Relaxed structures: Zr5Ga4

In Zr5Ga4, one Ga atom in 16 (8-fold site) was replaced by Ge, Hg or Pb. All runs used one cell of 36 atoms, in which the atoms and the lattice relaxed.

Zr5Ga4 (P63/mcm), relaxed in r2SCAN:
{"group": "P6_3/mcm", "cell": {"a": 8.386, "c": 5.74}, "sites": [["Ga", "2b", 0, 0, 0], ["Ga", "6g", 0, 0.3793, 0.75], ["Zr", "4d", "1/3", "2/3", 0], ["Zr", "6g", 0, 0.2749, 0.25]]}

Zr5Ga4 (P63/mcm), relaxed in PBEsol:
{"group": "P6_3/mcm", "cell": {"a": 8.308, "c": 5.67}, "sites": [["Ga", "2b", 0, 0, 0], ["Ga", "6g", 0, 0.3776, 0.25], ["Zr", "4d", "1/3", "2/3", 0], ["Zr", "6g", 0, 0.2779, 0.75]]}

Zr5Ga4 (P63/mcm), relaxed in r2SCAN+SOC:
{"group": "P6_3/mcm", "cell": {"a": 8.385, "c": 5.739}, "sites": [["Ga", "2b", 0, 0, 0], ["Ga", "6g", 0, 0.3793, 0.75], ["Zr", "4d", "1/3", "2/3", 0], ["Zr", "6g", 0, 0.2748, 0.25]]}

Zr5Ga4 (P63/mcm), relaxed in HSE06:
{"group": "P6_3/mcm", "cell": {"a": 8.376, "c": 5.747}, "sites": [["Ga", "2b", 0, 0, 0], ["Ga", "6g", 0, 0.3789, 0.75], ["Zr", "4d", "1/3", "2/3", 0], ["Zr", "6g", 0, 0.2743, 0.25]]}

Ge substituting for Ga (8-fold site) in Zr5Ga4 (P63/mcm), 1 in 16, relaxed in r2SCAN:
{"group": "P-31m", "cell": {"a": 8.394, "c": 11.471}, "sites": [["Ga", "1b", 0, 0, 0.5], ["Ga", "2e", 0, 0, 0.2537], ["Ga", "6k", 0, 0.379, 0.3739], ["Ga", "6k", 0, 0.3835, 0.8753], ["Ge", "1a", 0, 0, 0], ["Zr", "2c", "1/3", "2/3", 0], ["Zr", "2d", "1/3", "2/3", 0.5], ["Zr", "4h", "1/3", "2/3", 0.2515], ["Zr", "6k", 0, 0.2694, 0.1242], ["Zr", "6k", 0, 0.2753, 0.6249]]}

Ge substituting for Ga (8-fold site) in Zr5Ga4 (P63/mcm), 1 in 16, relaxed in PBEsol:
{"group": "P-31m", "cell": {"a": 8.323, "c": 11.312}, "sites": [["Ga", "1b", 0, 0, 0.5], ["Ga", "2e", 0, 0, 0.2536], ["Ga", "6k", 0, 0.3775, 0.3739], ["Ga", "6k", 0, 0.3821, 0.8753], ["Ge", "1a", 0, 0, 0], ["Zr", "2c", "1/3", "2/3", 0], ["Zr", "2d", "1/3", "2/3", 0.5], ["Zr", "4h", "1/3", "2/3", 0.2512], ["Zr", "6k", 0, 0.2719, 0.1241], ["Zr", "6k", 0, 0.2781, 0.6248]]}

Ge substituting for Ga (8-fold site) in Zr5Ga4 (P63/mcm), 1 in 16, relaxed in r2SCAN+SOC:
{"group": "P-31m", "cell": {"a": 8.394, "c": 11.472}, "sites": [["Ga", "1b", 0, 0, 0.5], ["Ga", "2e", 0, 0, 0.2537], ["Ga", "6k", 0, 0.379, 0.3739], ["Ga", "6k", 0, 0.3835, 0.8753], ["Ge", "1a", 0, 0, 0], ["Zr", "2c", "1/3", "2/3", 0], ["Zr", "2d", "1/3", "2/3", 0.5], ["Zr", "4h", "1/3", "2/3", 0.2515], ["Zr", "6k", 0, 0.2694, 0.1241], ["Zr", "6k", 0, 0.2752, 0.6248]]}

Ge substituting for Ga (8-fold site) in Zr5Ga4 (P63/mcm), 1 in 16, relaxed in HSE06:
{"group": "P-31m", "cell": {"a": 8.386, "c": 11.479}, "sites": [["Ga", "1b", 0, 0, 0.5], ["Ga", "2e", 0, 0, 0.2534], ["Ga", "6k", 0, 0.3784, 0.3736], ["Ga", "6k", 0, 0.3831, 0.8756], ["Ge", "1a", 0, 0, 0], ["Zr", "2c", "1/3", "2/3", 0], ["Zr", "2d", "1/3", "2/3", 0.5], ["Zr", "4h", "1/3", "2/3", 0.2524], ["Zr", "6k", 0, 0.2684, 0.1238], ["Zr", "6k", 0, 0.2747, 0.625]]}

Hg substituting for Ga (8-fold site) in Zr5Ga4 (P63/mcm), 1 in 16, relaxed in r2SCAN:
{"group": "P-31m", "cell": {"a": 8.4, "c": 11.508}, "sites": [["Ga", "1b", 0, 0, 0.5], ["Ga", "2e", 0, 0, 0.2449], ["Ga", "6k", 0, 0.3709, 0.8747], ["Ga", "6k", 0, 0.3805, 0.3794], ["Hg", "1a", 0, 0, 0], ["Zr", "2c", "1/3", "2/3", 0], ["Zr", "2d", "1/3", "2/3", 0.5], ["Zr", "4h", "1/3", "2/3", 0.2504], ["Zr", "6k", 0, 0.2751, 0.6269], ["Zr", "6k", 0, 0.2946, 0.1299]]}

Hg substituting for Ga (8-fold site) in Zr5Ga4 (P63/mcm), 1 in 16, relaxed in PBEsol:
{"group": "P-31m", "cell": {"a": 8.328, "c": 11.347}, "sites": [["Ga", "1b", 0, 0, 0.5], ["Ga", "2e", 0, 0, 0.2446], ["Ga", "6k", 0, 0.3682, 0.8747], ["Ga", "6k", 0, 0.3789, 0.3793], ["Hg", "1a", 0, 0, 0], ["Zr", "2c", "1/3", "2/3", 0], ["Zr", "2d", "1/3", "2/3", 0.5], ["Zr", "4h", "1/3", "2/3", 0.2507], ["Zr", "6k", 0, 0.2777, 0.6266], ["Zr", "6k", 0, 0.2978, 0.1294]]}

Hg substituting for Ga (8-fold site) in Zr5Ga4 (P63/mcm), 1 in 16, relaxed in r2SCAN+SOC:
{"group": "P-31m", "cell": {"a": 8.399, "c": 11.504}, "sites": [["Ga", "1b", 0, 0, 0.5], ["Ga", "2e", 0, 0, 0.2443], ["Ga", "6k", 0, 0.3713, 0.8745], ["Ga", "6k", 0, 0.3806, 0.3794], ["Hg", "1a", 0, 0, 0], ["Zr", "2c", "1/3", "2/3", 0], ["Zr", "2d", "1/3", "2/3", 0.5], ["Zr", "4h", "1/3", "2/3", 0.2502], ["Zr", "6k", 0, 0.2743, 0.627], ["Zr", "6k", 0, 0.2939, 0.1295]]}

Hg substituting for Ga (8-fold site) in Zr5Ga4 (P63/mcm), 1 in 16, relaxed in HSE06:
{"group": "P-31m", "cell": {"a": 8.387, "c": 11.514}, "sites": [["Ga", "1b", 0, 0, 0.5], ["Ga", "2e", 0, 0, 0.2435], ["Ga", "6k", 0, 0.3694, 0.8745], ["Ga", "6k", 0, 0.38, 0.3792], ["Hg", "1a", 0, 0, 0], ["Zr", "2c", "1/3", "2/3", 0], ["Zr", "2d", "1/3", "2/3", 0.5], ["Zr", "4h", "1/3", "2/3", 0.2499], ["Zr", "6k", 0, 0.2759, 0.6271], ["Zr", "6k", 0, 0.2972, 0.1291]]}

Pb substituting for Ga (8-fold site) in Zr5Ga4 (P63/mcm), 1 in 16, relaxed in r2SCAN:
{"group": "P-31m", "cell": {"a": 8.423, "c": 11.528}, "sites": [["Ga", "1b", 0, 0, 0.5], ["Ga", "2e", 0, 0, 0.2515], ["Ga", "6k", 0, 0.3764, 0.8742], ["Ga", "6k", 0, 0.3804, 0.3793], ["Pb", "1a", 0, 0, 0], ["Zr", "2c", "1/3", "2/3", 0], ["Zr", "2d", "1/3", "2/3", 0.5], ["Zr", "4h", "1/3", "2/3", 0.2513], ["Zr", "6k", 0, 0.2754, 0.6264], ["Zr", "6k", 0, 0.2902, 0.1318]]}

Pb substituting for Ga (8-fold site) in Zr5Ga4 (P63/mcm), 1 in 16, relaxed in PBEsol:
{"group": "P-31m", "cell": {"a": 8.35, "c": 11.365}, "sites": [["Ga", "1b", 0, 0, 0.5], ["Ga", "2e", 0, 0, 0.2515], ["Ga", "6k", 0, 0.3736, 0.8746], ["Ga", "6k", 0, 0.3789, 0.3794], ["Pb", "1a", 0, 0, 0], ["Zr", "2c", "1/3", "2/3", 0], ["Zr", "2d", "1/3", "2/3", 0.5], ["Zr", "4h", "1/3", "2/3", 0.2513], ["Zr", "6k", 0, 0.2784, 0.6264], ["Zr", "6k", 0, 0.2937, 0.1313]]}

Pb substituting for Ga (8-fold site) in Zr5Ga4 (P63/mcm), 1 in 16, relaxed in r2SCAN+SOC:
{"group": "P-31m", "cell": {"a": 8.422, "c": 11.527}, "sites": [["Ga", "1b", 0, 0, 0.5], ["Ga", "2e", 0, 0, 0.2521], ["Ga", "6k", 0, 0.3773, 0.8746], ["Ga", "6k", 0, 0.3802, 0.379], ["Pb", "1a", 0, 0, 0], ["Zr", "2c", "1/3", "2/3", 0], ["Zr", "2d", "1/3", "2/3", 0.5], ["Zr", "4h", "1/3", "2/3", 0.2514], ["Zr", "6k", 0, 0.2753, 0.6263], ["Zr", "6k", 0, 0.2888, 0.1318]]}

Pb substituting for Ga (8-fold site) in Zr5Ga4 (P63/mcm), 1 in 16, relaxed in HSE06:
{"group": "P-31m", "cell": {"a": 8.41, "c": 11.535}, "sites": [["Ga", "1b", 0, 0, 0.5], ["Ga", "2e", 0, 0, 0.2503], ["Ga", "6k", 0, 0.3759, 0.874], ["Ga", "6k", 0, 0.3801, 0.3795], ["Pb", "1a", 0, 0, 0], ["Zr", "2c", "1/3", "2/3", 0], ["Zr", "2d", "1/3", "2/3", 0.5], ["Zr", "4h", "1/3", "2/3", 0.2507], ["Zr", "6k", 0, 0.2747, 0.6268], ["Zr", "6k", 0, 0.2913, 0.1309]]}
